Tetragonal Fe6PtCu from first principles

This crystal was modelled from Fe6PtAu (P4/mmm; itself made from Fe3Pt by substitution) by replacing Au by Cu.

How was it computed?
PBEsol: plane-wave DFT, gave the structure
PET-OMat-S: machine-learned potential, relaxed for itself
r2SCAN: meta-GGA DFT, at the PBEsol geometry

Computing times, on virtual CPUs of a shared Intel Xeon (Granite Rapids) server
Method | k-points | Work | Runs | Total CPU time
PBEsol | 10×10×5 | 5 cells of 8 atoms, relaxed | 55 | 72 min
r2SCAN | 10×10×5 | 5 cells of 8 atoms, fixed geometry | 17 | 27 min
PET-OMat-S | n/a | 5 cells of 8 atoms, relaxed, some with phonons and elastic constants | 103 | 0.9 min
This crystal was computed as one of a series. A total includes any relaxation, mostly from another method's geometry, and further runs for band edges, spin states, other properties or references, whose cells and meshes can differ.

The density of states is a broadened average over interpolated bands, and can be 20% or more from the value at the Fermi level itself. Bulk Fe6PtCu was computed with parallel spins. At its relaxed geometry under PBEsol, the lower of two antiparallel starts ends within 15 meV per magnetic atom, so the true order is left open.

Where are the atoms?
Tetragonal, P4/mmm (No. 123), with a = 3.621 Å, c = 7.158 Å
Fe 4i (0, 1/2, 0.261), 1a (0, 0, 0), 1b (0, 0, 1/2)
Pt 1c (1/2, 1/2, 0)
Cu 1d (1/2, 1/2, 1/2)

What does the calculation predict?
Formation energy (eV/atom): PBEsol gives 0.060, PET-OMat-S gives 0.022
Spin moment per atom (μB): PBEsol gives 1.86, r2SCAN gives 2.14
Volume per atom (Å³): PBEsol gives 11.73, PET-OMat-S gives 12.31
Bulk modulus (GPa): PET-OMat-S gives 137
Density of states at E_F (states/eV per atom): PBEsol gives 1.22, r2SCAN gives 0.85

It has no band gap in PBEsol, and the states at the Fermi level are mainly Fe d. The force field EAM has no result, as it relaxes the crystal to another structure.

What is known of its stability?
At 0 K, PET-OMat-S finds no imaginary vibration in a supercell of 32 atoms. In PBEsol it is unstable against its elements.